Relaxed structures: ZnSe

Biaxial strain was applied to ZnSe in the (110) plane. Positive strain is tensile. The atoms and the rest of the lattice relaxed, so that the only stress is the imposed one.

ZnSe (F-43m), relaxed in TM (VASP):
{"group": "F-43m", "cell": {"a": 5.63}, "sites": [["Se", "4c", 0.25, 0.25, 0.25], ["Zn", "4a", 0, 0, 0]]}

ZnSe (F-43m), -2% biaxial strain in the (110) plane, relaxed in r2SCAN (VASP):
{"group": "Imm2", "cell": {"a": 3.926, "b": 4.07, "c": 5.552}, "sites": [["Se", "2b", 0, 0.5, 0.7534], ["Zn", "2a", 0, 0, 0.9966]]}

ZnSe (F-43m), -2% biaxial strain in the (110) plane, relaxed in PBEsol (VASP):
{"group": "Imm2", "cell": {"a": 3.907, "b": 4.054, "c": 5.525}, "sites": [["Se", "2b", 0, 0.5, 0.7536], ["Zn", "2a", 0, 0, 0.9964]]}

ZnSe (F-43m), -2% biaxial strain in the (110) plane, relaxed in LDA (GPAW):
{"group": "Imm2", "cell": {"a": 3.851, "b": 3.994, "c": 5.446}, "sites": [["Se", "2b", 0, 0.5, 0.7536], ["Zn", "2a", 0, 0, 0.9964]]}

ZnSe (F-43m), -2% biaxial strain in the (110) plane, relaxed in TM (VASP):
{"group": "Imm2", "cell": {"a": 3.9, "b": 4.063, "c": 5.516}, "sites": [["Se", "2b", 0, 0.5, 0.7541], ["Zn", "2a", 0, 0, 0.9959]]}

ZnSe (F-43m), -1% biaxial strain in the (110) plane, relaxed in r2SCAN (VASP):
{"group": "Imm2", "cell": {"a": 3.966, "b": 4.037, "c": 5.608}, "sites": [["Se", "2b", 0, 0.5, 0.7516], ["Zn", "2a", 0, 0, 0.9984]]}

ZnSe (F-43m), -1% biaxial strain in the (110) plane, relaxed in PBEsol (VASP):
{"group": "Imm2", "cell": {"a": 3.947, "b": 4.019, "c": 5.582}, "sites": [["Se", "2b", 0, 0.5, 0.7517], ["Zn", "2a", 0, 0, 0.9983]]}

ZnSe (F-43m), -1% biaxial strain in the (110) plane, relaxed in LDA (GPAW):
{"group": "Imm2", "cell": {"a": 3.89, "b": 3.96, "c": 5.501}, "sites": [["Se", "2b", 0, 0.5, 0.7517], ["Zn", "2a", 0, 0, 0.9983]]}

ZnSe (F-43m), -1% biaxial strain in the (110) plane, relaxed in TM (VASP):
{"group": "Imm2", "cell": {"a": 3.94, "b": 4.016, "c": 5.572}, "sites": [["Se", "2b", 0, 0.5, 0.2487], ["Zn", "2a", 0, 0, 0.0013]]}

ZnSe (F-43m), +1% biaxial strain in the (110) plane, relaxed in r2SCAN (VASP):
{"group": "Imm2", "cell": {"a": 3.976, "b": 4.046, "c": 5.722}, "sites": [["Se", "2b", 0, 0.5, 0.7514], ["Zn", "2a", 0, 0, 0.9986]]}

ZnSe (F-43m), +1% biaxial strain in the (110) plane, relaxed in PBEsol (VASP):
{"group": "Imm2", "cell": {"a": 3.957, "b": 4.027, "c": 5.694}, "sites": [["Se", "2b", 0, 0.5, 0.7515], ["Zn", "2a", 0, 0, 0.9985]]}

ZnSe (F-43m), +1% biaxial strain in the (110) plane, relaxed in LDA (GPAW):
{"group": "Imm2", "cell": {"a": 3.899, "b": 3.968, "c": 5.612}, "sites": [["Se", "2b", 0, 0.5, 0.7515], ["Zn", "2a", 0, 0, 0.9985]]}

ZnSe (F-43m), +1% biaxial strain in the (110) plane, relaxed in TM (VASP):
{"group": "Imm2", "cell": {"a": 3.958, "b": 4.02, "c": 5.685}, "sites": [["Se", "2b", 0, 0.5, 0.2492], ["Zn", "2a", 0, 0, 0.0008]]}

ZnSe (F-43m), +2% biaxial strain in the (110) plane, relaxed in r2SCAN (VASP):
{"group": "Imm2", "cell": {"a": 3.95, "b": 4.086, "c": 5.778}, "sites": [["Se", "2b", 0, 0.5, 0.7527], ["Zn", "2a", 0, 0, 0.9973]]}

ZnSe (F-43m), +2% biaxial strain in the (110) plane, relaxed in PBEsol (VASP):
{"group": "Imm2", "cell": {"a": 3.93, "b": 4.066, "c": 5.751}, "sites": [["Se", "2b", 0, 0.5, 0.7528], ["Zn", "2a", 0, 0, 0.9972]]}

ZnSe (F-43m), +2% biaxial strain in the (110) plane, relaxed in LDA (GPAW):
{"group": "Imm2", "cell": {"a": 3.872, "b": 4.008, "c": 5.668}, "sites": [["Se", "2b", 0, 0.5, 0.7529], ["Zn", "2a", 0, 0, 0.9971]]}

ZnSe (F-43m), +2% biaxial strain in the (110) plane, relaxed in TM (VASP):
{"group": "Imm2", "cell": {"a": 3.913, "b": 4.06, "c": 5.741}, "sites": [["Se", "2b", 0, 0.5, 0.7539], ["Zn", "2a", 0, 0, 0.9961]]}

ZnSe (F-43m), +2% biaxial strain in the (110) plane, other dimensions held, relaxed in r2SCAN (VASP):
{"group": "Imm2", "cell": {"a": 4.006, "b": 4.086, "c": 5.778}, "sites": [["Se", "2b", 0, 0.5, 0.7516], ["Zn", "2a", 0, 0, 0.9984]]}

ZnSe (F-43m), +2% biaxial strain in the (110) plane, other dimensions held, relaxed in PBEsol (VASP):
{"group": "Imm2", "cell": {"a": 3.987, "b": 4.066, "c": 5.751}, "sites": [["Se", "2b", 0, 0.5, 0.7515], ["Zn", "2a", 0, 0, 0.9985]]}

ZnSe (F-43m), +2% biaxial strain in the (110) plane, other dimensions held, relaxed in LDA (GPAW):
{"group": "Imm2", "cell": {"a": 3.929, "b": 4.008, "c": 5.668}, "sites": [["Se", "2b", 0, 0.5, 0.7516], ["Zn", "2a", 0, 0, 0.9984]]}

ZnSe (F-43m), +2% biaxial strain in the (110) plane, other dimensions held, relaxed in TM (VASP):
{"group": "Imm2", "cell": {"a": 3.98, "b": 4.06, "c": 5.741}, "sites": [["Se", "2b", 0, 0.5, 0.7517], ["Zn", "2a", 0, 0, 0.9983]]}
